Cubic Cr2P from first principles

This crystal was derived from Cr2N (Pbcn) by replacing N by P.

Method
We optimised the atoms and lattice with plane-wave PBEsol in our DFT code, keeping the symmetry. We then ran LDA+U+SOC (VASP; U = 3 eV on Cr d) on the result. For comparison we relaxed it with the hybrid HSE06 (our DFT code).

Computing times, on virtual CPUs of a shared AMD EPYC server
Method | k-points | One run
PBEsol (our DFT code) | 6×5×5 | 78 s on 1 CPU
LDA+U+SOC (VASP) | 6×5×5 | not given
r2SCAN (our DFT code) | 6×5×5 | 68 s on 1 CPU
OFR2 (VASP) | 6×5×5 | not given
HSE06 (our DFT code) | 6×5×5 | 2.5 min on 12 CPUs
PBEsol+DMFT (w2dynamics) | 10×10×10 | not given
One run is the wall time to compute the 12-atom cell from scratch, at fixed geometry with those k-points, plus any analysis of its bands, orbitals and charges, which differs between methods. DMFT's k-points and times are for primitive cells, which can have fewer atoms, and one run covers its bands and all the iterations of its loop.

An atom moved by 0.8 Å as the cell relaxed, so its bonds may not be those that it was built with. The cell's proportions changed by 25% as it relaxed. The formation energy's elemental references include orthorhombic P. HSE06 tends to make a metal's bands too wide and its moments too large, so a GGA is often nearer to measurement. Bulk Cr2P was computed with parallel spins. At its relaxed geometry under PBEsol, the lower of two antiparallel starts ends about 15 meV per magnetic atom higher, and no other order was tried.

Structure
The crystal is cubic (Fm-3m). Its 12-atom cell in POSCAR format:
Cr2P
1.0
5.384 0 0
0 5.3843 0
0 0 5.3845
P Cr
4 8
Direct
0 0.25 0.75
0 0.75 0.25
0.5 0.25 0.25
0.5 0.75 0.75
0.25 0 0.5
0.75 0 0.5
0.25 0.5 0
0.75 0.5 0
0.75 0.5 0.5
0.25 0.5 0.5
0.75 0 0
0.25 0 0

Stability
At 0 K, PBEsol finds no imaginary vibration at the zone centre, though r2SCAN in our DFT code finds it unstable, with imaginary vibration at the zone centre (down to 246i cm⁻¹).

Properties
Formation energy (eV/atom): PBEsol gives −0.094
Spin moment per atom (μB): PBEsol gives 1.13, HSE06 gives 2.31, LDA+U+SOC gives 2.08
Volume per atom (Å³): PBEsol gives 13.01
Bulk modulus (GPa): PBEsol gives 165

It has no band gap in PBEsol, and the states at the Fermi level are mainly Cr d. It has none in HSE06 either. Dynamical mean-field theory (PBEsol+DMFT in w2dynamics; U = 5.7 eV and J = 0.7 eV on Cr d; a static U of 2 eV on P p) describes the paramagnet at 600 K. Such results depend on U and J, and some true Mott insulators stay metals. The paramagnet is a bad metal, in which d electrons of Cr scatter too strongly to form quasiparticles, so it has no mass enhancement. It has unscreened d moments of up to 1.9 μB.